Relaxed structures: Al4PAs2Sb

A uniaxial stress strained Al4PAs2Sb along [001]. Positive strain is tensile. Indices refer to the conventional cell of the ordered crystal (Pmm2). On the tetragonal axes of the simpler crystal in which P and As aren't told apart, [001] is of the type <001>. The atoms and the rest of the lattice relaxed, so that the only stress is the imposed one.

Al4PAs2Sb (Pmm2), -1% uniaxial strain along [001], relaxed in PBEsol (VASP):
{"group": "Pmm2", "cell": {"a": 4.081, "b": 4.083, "c": 11.358}, "sites": [["Al", "1a", 0, 0, 0.0227], ["Al", "1a", 0, 0, 0.492], ["Al", "1d", 0.5, 0.5, 0.2486], ["Al", "1d", 0.5, 0.5, 0.7368], ["As", "1b", 0, 0.5, 0.6143], ["As", "1c", 0.5, 0, 0.3702], ["P", "1b", 0, 0.5, 0.1359], ["Sb", "1c", 0.5, 0, 0.8796]]}

Al4PAs2Sb (Pmm2), -0.5% uniaxial strain along [001], relaxed in PBEsol (VASP):
{"group": "Pmm2", "cell": {"a": 4.074, "b": 4.076, "c": 11.416}, "sites": [["Al", "1a", 0, 0, 0.0225], ["Al", "1a", 0, 0, 0.4921], ["Al", "1d", 0.5, 0.5, 0.2486], ["Al", "1d", 0.5, 0.5, 0.7368], ["As", "1b", 0, 0.5, 0.6144], ["As", "1c", 0.5, 0, 0.3702], ["P", "1b", 0, 0.5, 0.1358], ["Sb", "1c", 0.5, 0, 0.8796]]}

Al4PAs2Sb (Pmm2), +0.5% uniaxial strain along [001], relaxed in PBEsol (VASP):
{"group": "Pmm2", "cell": {"a": 4.061, "b": 4.062, "c": 11.53}, "sites": [["Al", "1a", 0, 0, 0.0222], ["Al", "1a", 0, 0, 0.4922], ["Al", "1d", 0.5, 0.5, 0.2486], ["Al", "1d", 0.5, 0.5, 0.737], ["As", "1b", 0, 0.5, 0.6145], ["As", "1c", 0.5, 0, 0.3703], ["P", "1b", 0, 0.5, 0.1356], ["Sb", "1c", 0.5, 0, 0.8795]]}

Al4PAs2Sb (Pmm2), +1% uniaxial strain along [001], relaxed in PBEsol (VASP):
{"group": "Pmm2", "cell": {"a": 4.054, "b": 4.055, "c": 11.588}, "sites": [["Al", "1a", 0, 0, 0.022], ["Al", "1a", 0, 0, 0.4923], ["Al", "1d", 0.5, 0.5, 0.2486], ["Al", "1d", 0.5, 0.5, 0.7371], ["As", "1b", 0, 0.5, 0.6146], ["As", "1c", 0.5, 0, 0.3704], ["P", "1b", 0, 0.5, 0.1355], ["Sb", "1c", 0.5, 0, 0.8795]]}

Al4PAs2Sb (Pmm2), +1% uniaxial strain along [001], other dimensions held, relaxed in PBEsol (VASP):
{"group": "Pmm2", "cell": {"a": 4.067, "b": 4.069, "c": 11.588}, "sites": [["Al", "1a", 0, 0, 0.022], ["Al", "1a", 0, 0, 0.4923], ["Al", "1d", 0.5, 0.5, 0.2486], ["Al", "1d", 0.5, 0.5, 0.7371], ["As", "1b", 0, 0.5, 0.6146], ["As", "1c", 0.5, 0, 0.3704], ["P", "1b", 0, 0.5, 0.1355], ["Sb", "1c", 0.5, 0, 0.8795]]}
